Hexagonal LiBa2AgP2 from first principles

The starting structure is a calculated one from the Open Quantum Materials Database.

Structure relaxed by r2SCAN in the program VASP. Relaxed separately: the hybrid HSE06 (VASP).

Computing times, on virtual CPUs of a shared Intel Xeon server
Method | k-points | One run
r2SCAN (VASP) | 7×7×3 | 2.4 min on 1 CPU
mBJ (VASP) | 7×7×3 | 1.9 min on 1 CPU
mTASK (VASP) | 7×7×3 | 2.1 min on 1 CPU
PBE0-1/3 (VASP) | 4×4×2 | 2.6 min on 6 CPUs
HSE06 (VASP) | 4×4×2 | 2 min on 6 CPUs
One run is the wall time to compute the 6-atom cell from scratch, at fixed geometry with those k-points, plus any analysis of its bands, orbitals and charges, which differs between methods. Semilocal runs correct the energies, forces and stresses of PBE0-1/3 (VASP) and HSE06 (VASP) for a coarse k-mesh, and a single run's time leaves them out.

The formation energy's elemental references include orthorhombic P. A mobility here is the drift mobility that phonons alone allow, with no impurities, defects or alloy disorder; a Hall mobility can be 0.6 to 2 times that. It is from the Boltzmann equation at the r2SCAN geometry, with bands fitted to a separate HSE06 run and spin–orbit coupling added. The phonons and couplings are PBEsol's, as the program for them takes no meta-GGA. The phonons are adjusted to match the speeds of sound and zone-centre vibrations of r2SCAN (VASP), and PBEsol's permittivity is lowered by a rule tuned to measured ones. In tests with r2SCAN the mobility was 0.7 to 1.2 times the highest measured one for the purest crystals (Si, Ge, GaAs and InP). Across 33 crystals this ratio was typically 1.3, as it was with PBEsol, and between 0.8 and 5 in four cases out of five. A change of under about 10% can be numerical. The HSE06 k-mesh is coarse, which can put its gap about 0.05 eV off.

data_LiBa2AgP2
_symmetry_space_group_name_H-M 'P-6m2'
_symmetry_Int_Tables_number 187
_cell_length_a 4.5
_cell_length_b 4.5
_cell_length_c 8.843
_cell_angle_alpha 90
_cell_angle_beta 90
_cell_angle_gamma 120
loop_
_atom_site_label
_atom_site_fract_x
_atom_site_fract_y
_atom_site_fract_z
Li1 0 0 0
P1 0 0 0.5
P2 0.6667 0.3333 0
Ag1 0.6667 0.3333 0.5
Ba1 0.3333 0.6667 0.2483

Property | Method and value
Band gap (eV) | r2SCAN gives 0.80, HSE06 gives 1.15
Formation energy (eV/atom) | r2SCAN gives −0.998, HSE06 gives −0.943
Volume per atom (Å³) | r2SCAN gives 25.84, HSE06 gives 25.75
Electron mobility at 300 K (mean over directions), in cm²/(V s) | r2SCAN gives 49.6

In r2SCAN the gap is indirect; the valence edge is mainly P p and Ag d; the conduction edge is mainly Ba d and Ag d. PBE0-1/3 typically makes a semiconductor's gap 1.1 eV too wide. The hybrid PBE0-1/3 in the program VASP disagrees on the band gap, giving 2.24 eV. LDA in the program GPAW disagrees on the band gap, giving 0.37 eV.

At 0 K, r2SCAN finds no imaginary vibration at the zone centre.